Pb2CoWO6 (C2/m)

The starting structure is Materials Project mp-20069.

VASP relaxed the atoms and the lattice in PBE+U, with PBE PAW potentials (O, Co, W_sv, Pb_d), a 520 eV cutoff, Gaussian smearing of 0.05 eV, U = 3.32 eV on Co d, U = 6.2 eV on W d and 5×5×3 k-points along the computed cell's own vectors. r2SCAN was run once at that geometry, with no U, from the same starting spins. The spins are collinear and spin–orbit coupling is left out, so no moment has an orbital part. An atom's moment is the part within a sphere round it, so the atoms' moments needn't add up to the cell's. In a test, such moments on V to Ni lay typically 0.2 to 0.4 μB from measured ordered moments. In a test, a search of spin orders like the one below ended with antiparallel spins for three in four known antiferromagnets, and with parallel ones for seven in eight ferromagnets.

Computing times, on virtual CPUs of a shared Intel Xeon server
Method | k-points | Work | Runs | Total CPU time
PBE+U (VASP) | 5×5×3 | 1 cell of 20 atoms, relaxed | 7 | 5.4 h
r2SCAN (VASP) | 5×5×3 | 1 cell of 20 atoms, fixed geometry | 1 | 73 min
A total includes any relaxation, mostly from another method's geometry, and further runs for band edges, spin states, other properties or references, whose cells and meshes can differ.

The PBE+U formation energy is against the pure elements, each relaxed by the same method but with no U on Co or W. It includes the fitted corrections of Wang et al. (2021) that the Materials Project uses: −0.687 eV for each O, −1.638 eV for each Co and −4.438 eV for each W. In a test on known compounds, such values lay typically 0.05 eV per atom from measured enthalpies, and over 0.18 in one case of ten. It doesn't show whether the crystal is stable against other compounds.

The crystal is monoclinic (C2/m). Its 20-atom cell in POSCAR format:
Pb2CoWO6
1.0
4.9246 -2.8639 -0.0118
4.9246 2.8639 -0.0118
3.1151 0 9.3912
O Co W Pb
12 2 2 4
Direct
0.1605 0.1605 0.0997
0.3395 0.3395 0.4003
0.8733 0.3546 0.3512
0.1454 0.6267 0.1488
0.6267 0.1454 0.1488
0.3546 0.8733 0.3512
0.6605 0.6605 0.5997
0.8395 0.8395 0.9003
0.3733 0.8546 0.8512
0.6454 0.1267 0.6488
0.1267 0.6454 0.6488
0.8546 0.3733 0.8512
0 0 0
0.5 0.5 0.5
0.25 0.25 0.25
0.75 0.75 0.75
0.6194 0.6194 0.13
0.8806 0.8806 0.37
0.1194 0.1194 0.63
0.3806 0.3806 0.87

Spin moments in μB, in the same order of atoms:
PBE+U: 0.02 −0.02 −0.02 0.02 0.02 −0.02 −0.02 0.02 0.02 −0.02 −0.02 0.02 2.74 −2.74 0.00 0.00 0.00 0.00 0.00 0.00
r2SCAN: 0.06 −0.06 −0.04 0.04 0.04 −0.04 −0.06 0.06 0.04 −0.04 −0.04 0.04 2.69 −2.69 0.00 0.00 0.00 0.00 0.00 0.00

Net spin moment of the 20-atom cell: PBE+U gives 0.00 μB, r2SCAN gives 0.00 μB
Formation energy: PBE+U gives −1.771 eV/atom
Volume: PBE+U gives 13.26 Å³ per atom

In PBE+U the state given has antiparallel spins that cancel, and a gap at the computed k-points. Its spins started with sizes of 4 μB on Co. The cell was doubled to hold this order. The crystal was first relaxed from a start with parallel spins, and two other patterns of signs were then tried at that geometry. The lower lay 7 meV per atom of Co below the first state, so it was relaxed in its turn and is the one given. The first had parallel spins, with a net moment of 6.00 μB for this cell. So small a difference leaves the true order open. The relaxation kept the symmetry of the atoms and their starting spins. Any distortions of under 0.02 Å were then averaged out.